BaTeSe (Fmmm)

The starting structure is that of BaTe2 (I4/mcm), with half of the Te replaced by Se in one ordered arrangement.

Method
We optimised the atoms and lattice with plane-wave PBEsol in GPAW, keeping the symmetry. We then ran G0W0@PBE (VASP) on the result. For comparison we relaxed it with the machine-learned potential PET-OMat-S.

Computing times, on virtual CPUs of a shared server
Method | k-points | One run
PBEsol (GPAW) | 5×5×5 | 92 s on 2 CPUs
GLLB-SC (GPAW) | 5×5×5 | 1.8 min on 2 CPUs
HSE06@PBE (GPAW) | 3×3×3 | 74 s on 2 CPUs
G0W0@PBE (VASP) | 2×2×2 | not given
G0W0@PBE (ABINIT) | 2×2×2 | not given
PET-OMat-S | n/a | under 1 s on 1 CPU
One run is the wall time to compute the 6-atom cell from scratch, at fixed geometry with those k-points, plus any analysis of its bands, orbitals and charges, which differs between methods.

A machine-learned potential finds that this structure, once disturbed, distorts and gains at least 6 meV per atom. The G0W0@PBE k-mesh misses a band edge, which was reached by a step of 0.54 eV along the PBEsol bands. Spin-orbit coupling is left out of the properties listed below, though the crystal holds Te. In PBEsol, the conduction edge lies off the points of symmetry and was only roughly located, which at times puts the electron mass 10% or more off.

Structure
The crystal is orthorhombic (Fmmm). Its primitive cell in extended XYZ format, in Å:
6
Lattice="-3.6154 3.2642 4.7863 -6.5595 0.0033 0 -2.9441 -3.2609 4.7863" pbc="T T T"
Se -5.652 -0.816 4.786
Se -7.467 0.823 4.786
Te -6.559 0.003 8.193
Te -6.559 0.003 1.379
Ba -9.839 0.005 7.179
Ba -3.28 0.002 2.393

Stability
At 0 K, PBEsol finds it unstable, with imaginary vibration at the zone centre (down to 41i cm⁻¹).

Properties
Property | Method and value
Band gap (eV) | PBEsol gives 0.32, G0W0@PBE gives 1.15
Formation energy (eV/atom) | PBEsol gives −1.240, PET-OMat-S gives −1.251
Volume per atom (Å³) | PBEsol gives 34.14, PET-OMat-S gives 36.47
Harmonic-mean electron mass (m_e) | PBEsol gives 0.351
Harmonic-mean hole mass (m_e) | PBEsol gives 0.41
Highest TO phonon at Γ (cm⁻¹) | PBEsol gives 233, PET-OMat-S gives 223

In PBEsol the gap is indirect; the valence edge is mainly Se p and Te p. Local-orbital PBE+D4 in the program CP2K has no result, as its relaxation didn't settle in 14 steps.